Relaxed structures: Cr2FeRuN

Biaxial strain was applied to Cr2FeRuN in the (110) plane. Positive strain is tensile. Indices refer to the conventional cell of the ordered crystal (P4/mmm). The atoms and the rest of the lattice relaxed, so that the only stress is the imposed one.

Cr2FeRuN (P4/mmm), -1% biaxial strain in the (110) plane, relaxed in PBEsol (Quantum ESPRESSO):
{"group": "Cmmm", "cell": {"a": 5.273, "b": 5.365, "c": 3.623}, "sites": [["Cr", "4f", 0.25, 0.25, 0.5], ["Fe", "2b", 0, 0.5, 0], ["N", "2c", 0, 0.5, 0.5], ["Ru", "2a", 0, 0, 0]]}

Cr2FeRuN (P4/mmm), +1% biaxial strain in the (110) plane, relaxed in PBEsol (Quantum ESPRESSO):
{"group": "Cmmm", "cell": {"a": 5.29, "b": 5.38, "c": 3.696}, "sites": [["Cr", "4f", 0.25, 0.25, 0.5], ["Fe", "2b", 0, 0.5, 0], ["N", "2c", 0, 0.5, 0.5], ["Ru", "2a", 0, 0, 0]]}

Cr2FeRuN (P4/mmm), +2% biaxial strain in the (110) plane, relaxed in PBEsol (Quantum ESPRESSO):
{"group": "Cmmm", "cell": {"a": 5.255, "b": 5.433, "c": 3.733}, "sites": [["Cr", "4f", 0.25, 0.25, 0.5], ["Fe", "2b", 0, 0.5, 0], ["N", "2c", 0, 0.5, 0.5], ["Ru", "2a", 0, 0, 0]]}

Cr2FeRuN (P4/mmm), +2% biaxial strain in the (110) plane, other dimensions held, relaxed in PBEsol (Quantum ESPRESSO):
{"group": "Cmmm", "cell": {"a": 5.327, "b": 5.433, "c": 3.733}, "sites": [["Cr", "4f", 0.25, 0.25, 0.5], ["Fe", "2b", 0, 0.5, 0], ["N", "2c", 0, 0.5, 0.5], ["Ru", "2a", 0, 0, 0]]}
